Crystal record: MnZnPCl (R3m)

The starting structure is that of ZnSe (F-43m), with Se replaced by equal parts of P and Cl and half of the Zn replaced by Mn in one ordered arrangement.

How was it computed?
Structure relaxed by PBE+D3(BJ) in the program GPAW. Relaxed separately: the machine-learned potential MACE-MPA-0+D3(BJ).

Computing times, on virtual CPUs of a shared server
Method | k-points | One run
PBE+D3(BJ) (GPAW) | 8×8×8 | 2 min on 4 CPUs
MACE-MPA-0+D3(BJ) | n/a | under 1 s on 1 CPU
One run is the wall time to compute the 4-atom cell from scratch, at fixed geometry with those k-points, plus any analysis of its bands, orbitals and charges, which differs between methods.

The formation energy's elemental references include antiferromagnetic fcc Mn and orthorhombic P. Bulk MnZnPCl was computed with parallel spins. At its relaxed geometry under PBE, the lower of two antiparallel starts ends about 55 meV per magnetic atom lower, so the moment, gap and stability given are not the ground state's. A review of the runs doubts the spin moment per atom from PBE+D3(BJ) (GPAW), as the k-mesh, or the interpolation on it, may be too coarse.

What does the calculation predict?
Property | PBE+D3(BJ) | MACE-MPA-0+D3(BJ)
Formation energy (eV/atom) | −0.325 | −0.399
Spin moment per atom (μB) | 1.24 | n/a
Volume per atom (Å³) | 22.19 | 21.98
Bulk modulus (GPa) | n/a | 31

It has no band gap in PBE+D3(BJ).

What is known of its stability?
At 0 K, MACE-MPA-0+D3(BJ) finds no imaginary vibration in a supercell of 32 atoms.

Where are the atoms?
The crystal is trigonal (R3m). Its primitive cell in POSCAR format:
MnZnPCl
1.0
1.984 3.4364 0
-1.984 3.4364 0
0 -2.2909 6.5092
P Cl Mn Zn
1 1 1 1
Direct
0.6344 0.6344 0.9032
0.1295 0.1295 0.3886
0.5157 0.5157 0.5471
0.9704 0.9704 0.9112

Mn has 3 Cl at 2.51 and 1 P at 2.32 Å; Zn has 3 P at 2.29 Å.